Ti3Mo3C5 (Cm)

The starting structure is that of Nb6C5 (C2/m), with Nb replaced by equal parts of Ti and Mo in one ordered arrangement.

Structure relaxed by PBE in the program Quantum ESPRESSO. Relaxed separately: the machine-learned potential PET-OMAD-S and LDA (VASP).

Computing times, on virtual CPUs of a shared server
Method | k-points | One run
PBE (Quantum ESPRESSO) | 7×7×6 | 4.1 min on 16 CPUs
LDA (VASP) | 7×7×6 | not given
rSCAN (GPAW) | 7×7×6 | not given
PET-OMAD-S | n/a | under 1 s on 1 CPU
One run is the wall time to compute the 11-atom cell from scratch, at fixed geometry with those k-points, plus any analysis of its bands, orbitals and charges, which differs between methods.

The density of states is a broadened average over interpolated bands, and can be 20% or more from the value at the Fermi level itself. The formation energy's elemental references include diamond-cubic C.

The crystal is monoclinic, Cm (No. 8), with a = 5.308 Å, b = 9.159 Å, c = 5.339 Å, β = 109.4°. Its sites are C 2a (0.502, 0, 0.503), 4b (0.498, 0.166, 0.996), 4b (0.000, 0.165, 0.504); Ti 2a (0.264, 0, 0.731), 4b (0.239, 0.323, 0.746); Mo 2a (0.733, 0, 0.265), 4b (0.264, 0.179, 0.255).

Method | Formation energy (eV/atom) | Volume per atom (Å³) | Bulk modulus (GPa) | Density of states within 0.4 eV of E_F (states/eV per atom)
PBE | −0.597 | 11.13 | n/a | 0.40
PET-OMAD-S | −0.610 | 10.82 | 222 | n/a
LDA | −0.621 | 10.66 | n/a | 0.38

It has no band gap in PBE, and the states at the Fermi level are mainly Mo d and Ti d.

At 0 K, PET-OMAD-S finds no imaginary vibration at the zone centre.